Relaxed structures: Co2Pt

In Co2Pt, every Co atom was replaced by Al or Fe. Each began in the structure of Co2Pt, and the atoms and the lattice relaxed within its symmetry.

Co2Pt (Cm), spin-polarized, relaxed in PBEsol (GPAW):
{"group": "Cm", "cell": {"a": 9.453, "b": 2.627, "c": 6.115, "beta": 104.27}, "sites": [["Co", "2a", 0.0002, 0, 0.0009], ["Co", "2a", 0.0591, 0, 0.6192], ["Co", "2a", 0.1714, 0.5, 0.3544], ["Co", "2a", 0.3406, 0, 0.6751], ["Pt", "2a", 0.219, 0.5, 0.9422], ["Pt", "2a", 0.3971, 0, 0.2944]]}

Co2Pt (Cm), spin-polarized, relaxed in BEEF-vdW (VASP):
{"group": "Cm", "cell": {"a": 9.609, "b": 2.675, "c": 6.216, "beta": 104.15}, "sites": [["Co", "2a", 0.059, 0, 0.619], ["Co", "2a", 0.1719, 0.5, 0.3554], ["Co", "2a", 0.3409, 0, 0.6753], ["Co", "2a", 0.4998, 0.5, 0.0002], ["Pt", "2a", 0.2185, 0.5, 0.9418], ["Pt", "2a", 0.3974, 0, 0.2945]]}

Co2Pt (Cm), spin-polarized, relaxed in LDA (VASP):
{"group": "Cm", "cell": {"a": 9.339, "b": 2.61, "c": 6.044, "beta": 104.12}, "sites": [["Co", "2a", 0.059, 0, 0.619], ["Co", "2a", 0.1721, 0.5, 0.3561], ["Co", "2a", 0.3409, 0, 0.6753], ["Co", "2a", 0.4996, 0.5, 0.9996], ["Pt", "2a", 0.2182, 0.5, 0.9415], ["Pt", "2a", 0.3977, 0, 0.2947]]}

Al2Pt (Cmc21), relaxed in PBEsol (GPAW):
{"group": "Cmc2_1", "cell": {"a": 3.224, "b": 8.461, "c": 6.876}, "sites": [["Al", "4a", 0, 0.1634, 0.2525], ["Al", "4a", 0, 0.427, 0.0593], ["Pt", "4a", 0, 0.1216, 0.8813]]}

Al2Pt (Cmc21), relaxed in LDA (VASP):
{"group": "Cmc2_1", "cell": {"a": 3.231, "b": 8.38, "c": 6.804}, "sites": [["Al", "4a", 0, 0.1643, 0.2532], ["Al", "4a", 0, 0.428, 0.0588], ["Pt", "4a", 0, 0.1213, 0.8811]]}

Fe2Pt (C2/m), spin-polarized, relaxed in PBEsol (GPAW):
{"group": "C2/m", "cell": {"a": 8.99, "b": 2.783, "c": 6.627, "beta": 110.81}, "sites": [["Fe", "2a", 0, 0, 0], ["Fe", "2c", 0, 0, 0.5], ["Fe", "4i", 0.1574, 0.5, 0.3469], ["Pt", "4i", 0.1706, 0.5, 0.8154]]}

Fe2Pt (C2/m), spin-polarized, relaxed in BEEF-vdW (VASP):
{"group": "C2/m", "cell": {"a": 9.211, "b": 2.857, "c": 6.597, "beta": 110.04}, "sites": [["Fe", "2a", 0, 0, 0], ["Fe", "2c", 0, 0, 0.5], ["Fe", "4i", 0.158, 0.5, 0.3467], ["Pt", "4i", 0.1685, 0.5, 0.8138]]}

Fe2Pt (C2/m), spin-polarized, relaxed in LDA (VASP):
{"group": "C2/m", "cell": {"a": 8.783, "b": 2.717, "c": 6.629, "beta": 111.04}, "sites": [["Fe", "2a", 0, 0, 0], ["Fe", "2c", 0, 0, 0.5], ["Fe", "4i", 0.1545, 0.5, 0.3493], ["Pt", "4i", 0.1725, 0.5, 0.8149]]}
